Trigonal SrCu3AuSb2 from first principles

SrCu3AuSb2 was derived from SrAg3AuSb2 (R3m; itself made from SrAg4Sb2 by substitution) by replacing Ag by Cu.

PBEsol: plane-wave DFT (Quantum ESPRESSO), gave the structure
MACE-MPA-0: machine-learned potential, relaxed for itself

Computing times, on virtual CPUs of a shared server
Method | k-points | One run
PBEsol (Quantum ESPRESSO) | 11×11×11 | 3.5 min on 16 CPUs
MACE-MPA-0 | n/a | under 1 s on 1 CPU
One run is the wall time to compute the 7-atom cell from scratch, at fixed geometry with those k-points, plus any analysis of its bands, orbitals and charges, which differs between methods.

A machine-learned potential finds that this structure, once disturbed, distorts and gains at least 15 meV per atom. The density of states is a broadened average over interpolated bands, and can be 20% or more from the value at the Fermi level itself.

{"space_group": "R3m (No. 160, hexagonal axes)", "abc_angstrom": [4.38, 4.38, 24.883], "angles": [90, 90, 120], "sites": [["Sr", "3a", 0, 0, 0.9998], ["Cu", "3a", 0, 0, 0.8601], ["Cu", "3a", 0, 0, 0.5549], ["Cu", "3a", 0, 0, 0.4419], ["Sb", "3a", 0, 0, 0.7491], ["Sb", "3a", 0, 0, 0.2515], ["Au", "3a", 0, 0, 0.1426]]}

Method | Formation energy (eV/atom) | Volume per atom (Å³) | Density of states at E_F (states/eV per atom)
PBEsol | −0.249 | 19.68 | 0.29
MACE-MPA-0 | −0.250 | 20.68 | n/a

It has no band gap in PBEsol.

At 0 K, MACE-MPA-0 finds it unstable against strain.